Relaxed structures: Ta3Nb2Au

In Ta3Nb2Au, every Au atom was replaced by Zn, Rh or Ag. Each began in the structure of Ta3Nb2Au, and the atoms and the lattice relaxed within its symmetry.

Ta3Nb2Au (P4/mmm), relaxed in MS0 (VASP):
{"group": "P4/mmm", "cell": {"a": 3.336, "c": 9.424}, "sites": [["Au", "1d", 0.5, 0.5, 0.5], ["Nb", "2h", 0.5, 0.5, 0.1715], ["Ta", "1a", 0, 0, 0], ["Ta", "2g", 0, 0, 0.3307]]}

Ta3Nb2Au (P4/mmm), relaxed in HSE06 (our DFT code):
{"group": "P4/mmm", "cell": {"a": 3.343, "c": 9.583}, "sites": [["Au", "1d", 0.5, 0.5, 0.5], ["Nb", "2h", 0.5, 0.5, 0.1708], ["Ta", "1a", 0, 0, 0], ["Ta", "2g", 0, 0, 0.3275]]}

Ta3Nb2Au (P4/mmm), relaxed in AM05 (SIESTA):
{"group": "P4/mmm", "cell": {"a": 3.328, "c": 9.453}, "sites": [["Au", "1d", 0.5, 0.5, 0.5], ["Nb", "2h", 0.5, 0.5, 0.1709], ["Ta", "1a", 0, 0, 0], ["Ta", "2g", 0, 0, 0.3295]]}

Ta3Nb2Zn (P4/mmm), relaxed in PBEsol (our DFT code):
{"group": "P4/mmm", "cell": {"a": 3.326, "c": 9.171}, "sites": [["Nb", "2h", 0.5, 0.5, 0.1761], ["Ta", "1a", 0, 0, 0], ["Ta", "2g", 0, 0, 0.3421], ["Zn", "1d", 0.5, 0.5, 0.5]]}

Ta3Nb2Zn (P4/mmm), relaxed in r2SCAN+SOC (our DFT code):
{"group": "P4/mmm", "cell": {"a": 3.351, "c": 9.243}, "sites": [["Nb", "2h", 0.5, 0.5, 0.1758], ["Ta", "1a", 0, 0, 0], ["Ta", "2g", 0, 0, 0.3414], ["Zn", "1d", 0.5, 0.5, 0.5]]}

Ta3Nb2Zn (P4/mmm), relaxed in HSE06 (our DFT code):
{"group": "P4/mmm", "cell": {"a": 3.345, "c": 9.314}, "sites": [["Nb", "2h", 0.5, 0.5, 0.1743], ["Ta", "1a", 0, 0, 0], ["Ta", "2g", 0, 0, 0.3378], ["Zn", "1d", 0.5, 0.5, 0.5]]}

Ta3Nb2Zn (P4/mmm), relaxed in AM05 (SIESTA):
{"group": "P4/mmm", "cell": {"a": 3.323, "c": 9.162}, "sites": [["Nb", "2h", 0.5, 0.5, 0.1763], ["Ta", "1a", 0, 0, 0], ["Ta", "2g", 0, 0, 0.3425], ["Zn", "1d", 0.5, 0.5, 0.5]]}

Ta3Nb2Rh (P4/mmm), relaxed in r2SCAN+SOC (our DFT code):
{"group": "P4/mmm", "cell": {"a": 3.262, "c": 9.725}, "sites": [["Nb", "2h", 0.5, 0.5, 0.1708], ["Rh", "1d", 0.5, 0.5, 0.5], ["Ta", "1a", 0, 0, 0], ["Ta", "2g", 0, 0, 0.3393]]}

Ta3Nb2Rh (P4/mmm), relaxed in HSE06 (our DFT code):
{"group": "P4/mmm", "cell": {"a": 3.253, "c": 9.747}, "sites": [["Nb", "2h", 0.5, 0.5, 0.1711], ["Rh", "1d", 0.5, 0.5, 0.5], ["Ta", "1a", 0, 0, 0], ["Ta", "2g", 0, 0, 0.3382]]}

Ta3Nb2Rh (P4/mmm), relaxed in AM05 (SIESTA):
{"group": "P4/mmm", "cell": {"a": 3.243, "c": 9.627}, "sites": [["Nb", "2h", 0.5, 0.5, 0.1707], ["Rh", "1d", 0.5, 0.5, 0.5], ["Ta", "1a", 0, 0, 0], ["Ta", "2g", 0, 0, 0.339]]}

Ta3Nb2Ag (P4/mmm), relaxed in PBEsol (our DFT code):
{"group": "P4/mmm", "cell": {"a": 3.328, "c": 9.487}, "sites": [["Ag", "1d", 0.5, 0.5, 0.5], ["Nb", "2h", 0.5, 0.5, 0.1708], ["Ta", "1a", 0, 0, 0], ["Ta", "2g", 0, 0, 0.3258]]}

Ta3Nb2Ag (P4/mmm), relaxed in r2SCAN+SOC (our DFT code):
{"group": "P4/mmm", "cell": {"a": 3.352, "c": 9.575}, "sites": [["Ag", "1d", 0.5, 0.5, 0.5], ["Nb", "2h", 0.5, 0.5, 0.1706], ["Ta", "1a", 0, 0, 0], ["Ta", "2g", 0, 0, 0.3252]]}

Ta3Nb2Ag (P4/mmm), relaxed in MS0 (VASP):
{"group": "P4/mmm", "cell": {"a": 3.332, "c": 9.489}, "sites": [["Ag", "1d", 0.5, 0.5, 0.5], ["Nb", "2h", 0.5, 0.5, 0.171], ["Ta", "1a", 0, 0, 0], ["Ta", "2g", 0, 0, 0.3253]]}

Ta3Nb2Ag (P4/mmm), relaxed in HSE06 (our DFT code):
{"group": "P4/mmm", "cell": {"a": 3.34, "c": 9.663}, "sites": [["Ag", "1d", 0.5, 0.5, 0.5], ["Nb", "2h", 0.5, 0.5, 0.17], ["Ta", "1a", 0, 0, 0], ["Ta", "2g", 0, 0, 0.3232]]}

Ta3Nb2Ag (P4/mmm), relaxed in AM05 (SIESTA):
{"group": "P4/mmm", "cell": {"a": 3.324, "c": 9.499}, "sites": [["Ag", "1d", 0.5, 0.5, 0.5], ["Nb", "2h", 0.5, 0.5, 0.1707], ["Ta", "1a", 0, 0, 0], ["Ta", "2g", 0, 0, 0.3265]]}
